Relaxed structures: LaScPd2Ga2

In LaScPd2Ga2, every Sc atom was replaced by Y or Hf. Each began in the structure of LaScPd2Ga2, and the atoms and the lattice relaxed within its symmetry.

LaScPd2Ga2 (P-3m1), relaxed in vdW-DF2 (VASP):
{"group": "P-3m1", "cell": {"a": 4.593, "c": 7.178}, "sites": [["Ga", "2d", "1/3", "2/3", 0.705], ["La", "1a", 0, 0, 0], ["Pd", "2d", "1/3", "2/3", 0.2958], ["Sc", "1b", 0, 0, 0.5]]}

LaScPd2Ga2 (P-3m1), relaxed in r2SCAN+rVV10 (VASP):
{"group": "P-3m1", "cell": {"a": 4.45, "c": 6.931}, "sites": [["Ga", "2d", "1/3", "2/3", 0.699], ["La", "1a", 0, 0, 0], ["Pd", "2d", "1/3", "2/3", 0.2995], ["Sc", "1b", 0, 0, 0.5]]}

LaYPd2Ga2 (P-3m1), unstable to distortion according to a learned potential, relaxed in PBEsol (our DFT code):
{"group": "P-3m1", "cell": {"a": 4.484, "c": 7.061}, "sites": [["Ga", "2d", "1/3", "2/3", 0.7197], ["La", "1a", 0, 0, 0], ["Pd", "2d", "1/3", "2/3", 0.2804], ["Y", "1b", 0, 0, 0.5]]}

LaYPd2Ga2 (P-3m1), unstable to distortion according to a learned potential, relaxed in vdW-DF2 (VASP):
{"group": "P-3m1", "cell": {"a": 4.623, "c": 7.593}, "sites": [["Ga", "2d", "1/3", "2/3", 0.7277], ["La", "1a", 0, 0, 0], ["Pd", "2d", "1/3", "2/3", 0.276], ["Y", "1b", 0, 0, 0.5]]}

LaYPd2Ga2 (P-3m1), unstable to distortion according to a learned potential, relaxed in r2SCAN+rVV10 (VASP):
{"group": "P-3m1", "cell": {"a": 4.487, "c": 7.251}, "sites": [["Ga", "2d", "1/3", "2/3", 0.7221], ["La", "1a", 0, 0, 0], ["Pd", "2d", "1/3", "2/3", 0.2798], ["Y", "1b", 0, 0, 0.5]]}

LaHfPd2Ga2 (P-3m1), relaxed in PBEsol (our DFT code):
{"group": "P-3m1", "cell": {"a": 4.396, "c": 7.022}, "sites": [["Ga", "2d", "1/3", "2/3", 0.7033], ["Hf", "1b", 0, 0, 0.5], ["La", "1a", 0, 0, 0], ["Pd", "2d", "1/3", "2/3", 0.3062]]}

LaHfPd2Ga2 (P-3m1), relaxed in vdW-DF2 (VASP):
{"group": "P-3m1", "cell": {"a": 4.558, "c": 7.3}, "sites": [["Ga", "2d", "1/3", "2/3", 0.7085], ["Hf", "1b", 0, 0, 0.5], ["La", "1a", 0, 0, 0], ["Pd", "2d", "1/3", "2/3", 0.305]]}

LaHfPd2Ga2 (P-3m1), relaxed in r2SCAN+rVV10 (VASP):
{"group": "P-3m1", "cell": {"a": 4.402, "c": 7.13}, "sites": [["Ga", "2d", "1/3", "2/3", 0.7012], ["Hf", "1b", 0, 0, 0.5], ["La", "1a", 0, 0, 0], ["Pd", "2d", "1/3", "2/3", 0.3092]]}

LaYPd2Ga2 (P-3m1), held on the lattice of LaScPd2Ga2, relaxed in r2SCAN (our DFT code):
{"group": "P-3m1", "cell": {"a": 4.457, "c": 6.989}, "sites": [["Ga", "2d", "1/3", "2/3", 0.7194], ["La", "1a", 0, 0, 0], ["Pd", "2d", "1/3", "2/3", 0.2793], ["Y", "1b", 0, 0, 0.5]]}

LaYPd2Ga2 (P-3m1), held on the lattice of LaScPd2Ga2, relaxed in PBEsol (our DFT code):
{"group": "P-3m1", "cell": {"a": 4.433, "c": 6.835}, "sites": [["Ga", "2d", "1/3", "2/3", 0.7206], ["La", "1a", 0, 0, 0], ["Pd", "2d", "1/3", "2/3", 0.2774], ["Y", "1b", 0, 0, 0.5]]}

LaYPd2Ga2 (P-3m1), held on the lattice of LaScPd2Ga2, relaxed in vdW-DF2 (VASP):
{"group": "P-3m1", "cell": {"a": 4.593, "c": 7.178}, "sites": [["Ga", "2d", "1/3", "2/3", 0.7251], ["La", "1a", 0, 0, 0], ["Pd", "2d", "1/3", "2/3", 0.2757], ["Y", "1b", 0, 0, 0.5]]}

LaYPd2Ga2 (P-3m1), held on the lattice of LaScPd2Ga2, relaxed in r2SCAN+rVV10 (VASP):
{"group": "P-3m1", "cell": {"a": 4.45, "c": 6.931}, "sites": [["Ga", "2d", "1/3", "2/3", 0.7191], ["La", "1a", 0, 0, 0], ["Pd", "2d", "1/3", "2/3", 0.2786], ["Y", "1b", 0, 0, 0.5]]}
